RbCuF3 (I4/mcm)

The starting structure is Materials Project mp-8858.

How was it computed?
We optimised the atoms and lattice with plane-wave r2SCAN in our DFT code, keeping the symmetry. We then ran the hybrid HSE06 (our DFT code) on the result. For comparison we relaxed it with PBEsol (our DFT code).

Computing times, on virtual CPUs of a shared AMD EPYC server
Method | k-points | One run
r2SCAN (our DFT code) | 7×7×7 | 38 s on 1 CPU
r2SCAN (VASP) | 7×7×7 | not given
PBEsol (our DFT code) | 7×7×7 | 28 s on 1 CPU
r2SCAN+SOC (our DFT code) | 7×7×7 | 44 s on 2 CPUs
HSE06 (our DFT code) | 7×7×7 | 50 s on 8 CPUs
PBEsol+DMFT (w2dynamics) | 8×8×8 | not given
One run is the wall time to compute the 10-atom cell from scratch, at fixed geometry with those k-points, plus any analysis of its bands, orbitals and charges, which differs between methods. DMFT's k-points and times are for primitive cells, which can have fewer atoms, and one run covers its bands and all the iterations of its loop.

HSE06 tends to make a metal's bands too wide and its moments too large, so a GGA is often nearer to measurement. The density of states is a broadened average over interpolated bands, and can be 20% or more from the value at the Fermi level itself.

Where are the atoms?
The crystal is tetragonal (I4/mcm). Its primitive cell in POSCAR format:
RbCuF3
1.0
-2.968 2.968 3.955
2.968 -2.968 3.955
2.968 2.968 -3.955
F Cu Rb
6 2 2
Direct
0.25 0.75 0.5
0.75 0.25 0.5
0.2244 0.7244 0.9489
0.7756 0.2756 0.0511
0.7244 0.7756 0.5
0.2756 0.2244 0.5
0 0.5 0.5
0.5 0 0.5
0.75 0.75 0
0.25 0.25 0

What does the calculation predict?
Formation energy (eV/atom): r2SCAN gives −2.319, PBEsol gives −2.071
Volume per atom (Å³): r2SCAN gives 13.94, PBEsol gives 13.77
Bulk modulus (GPa): PBEsol gives 41
Density of states at E_F (states/eV per atom): r2SCAN gives 0.26, HSE06 gives 0.16, PBEsol gives 0.26

It has no band gap in r2SCAN, and the states at the Fermi level are mainly Cu d and F p. It has none in HSE06 either. The machine-learned potential SevenNet-l3i5 disagrees on the volume per atom, giving 15.07 Å³. Dynamical mean-field theory (PBEsol+DMFT in w2dynamics; U = 9.4 eV and J = 0.98 eV on Cu d; a static U of 12 eV on F p) describes the paramagnet at 600 K. Such results depend on U and J. The paramagnet is an insulator, but the Monte Carlo doesn't settle the size of its gap. It has unscreened d moments of up to 1.0 μB.

What has been measured?
The measured lattice constant a is 6.023 Å (quoted by Materials Cloud, n.d.), while r2SCAN gives 5.936 Å. The measured lattice constant c is 7.912 Å (quoted by Materials Cloud, n.d.), while r2SCAN gives 7.910 Å. The measured volume per atom is 14.35 Å³ (quoted by Materials Cloud, n.d.), while r2SCAN gives 13.94 Å³.

What is known of its stability?
At 0 K, the machine-learned potential SevenNet-l3i5 finds no imaginary vibration in a supercell of 80 atoms.